Monoclinic Al3Ga3NP3As2 from first principles

This crystal was derived from Ga6NP3As2 (Pm; itself made from GaP by substitution) by replacing 50% of the Ga by Al in an ordered pattern.

Structure relaxed by r2SCAN in the program VASP. Also run on that structure: the hybrid HSE06 (VASP). Relaxed separately: PBEsol (VASP).

Computing times, on virtual CPUs of a shared Intel Xeon server
Method | k-points | One run
r2SCAN (VASP) | 4×7×3 | not given
PBEsol (VASP) | 4×7×3 | not given
rSCAN (GPAW) | 4×7×3 | 7.7 min on 6 CPUs
mTASK (VASP) | 4×7×3 | not given
PBE0 (VASP) | 2×4×2 | not given
HSE06 (VASP) | 2×4×2 | not given
One run is the wall time to compute the 12-atom cell from scratch, at fixed geometry with those k-points, plus any analysis of its bands, orbitals and charges, which differs between methods.

The formation energy's elemental references include orthorhombic P.

Method | Band gap (eV) | Formation energy (eV/atom) | Volume per atom (Å³) | Harmonic-mean electron mass (m_e)
r2SCAN | 0.38 | −0.526 | 19.26 | 0.154
HSE06 | 0.75 | n/a | n/a | n/a
PBEsol | 0.00 | −0.395 | 19.19 | n/a

In r2SCAN the valence edge is mainly As p and P p. PBE0 typically makes a semiconductor's gap 0.5 eV too wide. The hybrid PBE0 in the program VASP disagrees on the band gap, giving 1.41 eV. mTASK in the program VASP disagrees on the band gap, giving 1.14 eV.

At 0 K, the machine-learned potential PET-MAD-S 1.6 finds no imaginary vibration in a supercell of 48 atoms. Its r2SCAN energy of mixing from Ga6NP3As2 and Al6NP3As2 in the Pm structure is +13 meV/atom.

Monoclinic, Pm (No. 6), with a = 6.577 Å, b = 3.779 Å, c = 9.297 Å, β = 90.3°
N 1b (0.503, 1/2, 0.252)
P 1a (0.652, 0, 0.564), 1a (0.998, 0, 0.251), 1a (0.346, 0, 0.937)
Al 1a (0.008, 0, 0.002), 1a (0.344, 0, 0.683), 1a (0.627, 0, 0.310)
Ga 1b (0.201, 1/2, 0.320), 1b (0.501, 1/2, 0.036), 1b (0.820, 1/2, 0.649)
As 1b (0.827, 1/2, 0.912), 1b (0.173, 1/2, 0.583)